Relaxed structures: Cd3Se2Te

In Cd3Se2Te, every Cd atom was replaced by Mg, Zn, Hg or Pb. Each began in the structure of Cd3Se2Te, and the atoms and the lattice relaxed within its symmetry.

Mg3Se2Te (P3m1), relaxed in PBEsol (VASP):
{"group": "P3m1", "cell": {"a": 4.332, "c": 20.977}, "sites": [["Mg", "1a", 0, 0, 0.0043], ["Mg", "1a", 0, 0, 0.319], ["Mg", "1a", 0, 0, 0.6615], ["Mg", "1c", "2/3", "1/3", 0.1618], ["Mg", "1c", "2/3", "1/3", 0.5041], ["Mg", "1c", "2/3", "1/3", 0.8466], ["Se", "1a", 0, 0, 0.1269], ["Se", "1c", "2/3", "1/3", 0.2845], ["Se", "1c", "2/3", "1/3", 0.6268], ["Se", "1c", "2/3", "1/3", 0.9693], ["Te", "1a", 0, 0, 0.4523], ["Te", "1a", 0, 0, 0.7947]]}

Pb3Se2Te (P-6m2), unstable to distortion according to a learned potential, relaxed in PBEsol (VASP):
{"group": "P-6m2", "cell": {"a": 5.272, "c": 18.529}, "sites": [["Pb", "1c", "1/3", "2/3", 0], ["Pb", "1f", "2/3", "1/3", 0.5], ["Pb", "2h", "1/3", "2/3", 0.3328], ["Pb", "2i", "2/3", "1/3", 0.1602], ["Se", "1d", "1/3", "2/3", 0.5], ["Se", "1e", "2/3", "1/3", 0], ["Se", "2h", "1/3", "2/3", 0.1648], ["Te", "2i", "2/3", "1/3", 0.3303]]}

Hg3Se2Te (P3m1), held on the lattice of Cd3Se2Te, relaxed in PBEsol (VASP):
{"group": "P3m1", "cell": {"a": 4.401, "c": 21.588}, "sites": [["Hg", "1a", 0, 0, 0.0028], ["Hg", "1a", 0, 0, 0.324], ["Hg", "1a", 0, 0, 0.664], ["Hg", "1c", "2/3", "1/3", 0.163], ["Hg", "1c", "2/3", "1/3", 0.5037], ["Hg", "1c", "2/3", "1/3", 0.8435], ["Se", "1a", 0, 0, 0.1258], ["Se", "1c", "2/3", "1/3", 0.2861], ["Se", "1c", "2/3", "1/3", 0.6258], ["Se", "1c", "2/3", "1/3", 0.9655], ["Te", "1a", 0, 0, 0.4539], ["Te", "1a", 0, 0, 0.7936]]}
